Computed properties of Ga3Se2S (Immm)

This crystal was derived from Sc3Se2S (Immm) by replacing Sc by Ga.

The geometry is from r2SCAN (VASP, 500 eV cutoff) under symmetry constraints. Values from PBEsol (VASP) and the machine-learned potential PET-MAD-S 1.6 follow a separate relaxation.

Computing times, on virtual CPUs of a shared Intel Xeon server
Method | k-points | One run
r2SCAN (VASP) | 11×11×11 | 2 min on 8 CPUs
PBEsol (VASP) | 11×11×11 | 3.1 min on 2 CPUs
PET-MAD-S 1.6 | n/a | under 1 s on 1 CPU
One run is the wall time to compute the 6-atom cell from scratch, at fixed geometry with those k-points, plus any analysis of its bands, orbitals and charges, which differs between methods.

A machine-learned potential finds that this structure, once disturbed, distorts and gains at least 9 meV per atom. The formation energy's elemental references include the S8 molecule. The density of states is a broadened average over interpolated bands, and can be 20% or more from the value at the Fermi level itself.

data_Ga3Se2S
_symmetry_space_group_name_H-M 'Immm'
_symmetry_Int_Tables_number 71
_cell_length_a 3.825
_cell_length_b 5.365
_cell_length_c 11.493
_cell_angle_alpha 90
_cell_angle_beta 90
_cell_angle_gamma 90
loop_
_atom_site_label
_atom_site_fract_x
_atom_site_fract_y
_atom_site_fract_z
S1 0 0.5 0
Ga1 0 0 0
Ga2 0 0 0.3425
Se1 0.5 0 0.1639

Formation energy (eV/atom): r2SCAN gives −0.399, PBEsol gives −0.405, PET-MAD-S 1.6 gives −0.409
Volume per atom (Å³): r2SCAN gives 19.65, PBEsol gives 19.21, PET-MAD-S 1.6 gives 19.49
Bulk modulus (GPa): PET-MAD-S 1.6 gives 66
Density of states at E_F (states/eV per atom): r2SCAN gives 0.38, PBEsol gives 0.38

It has no band gap in r2SCAN, and the states at the Fermi level are mainly Ga s and Se p.

At 0 K, PET-MAD-S 1.6 finds it unstable, with imaginary vibration at the zone centre (down to 79i cm⁻¹).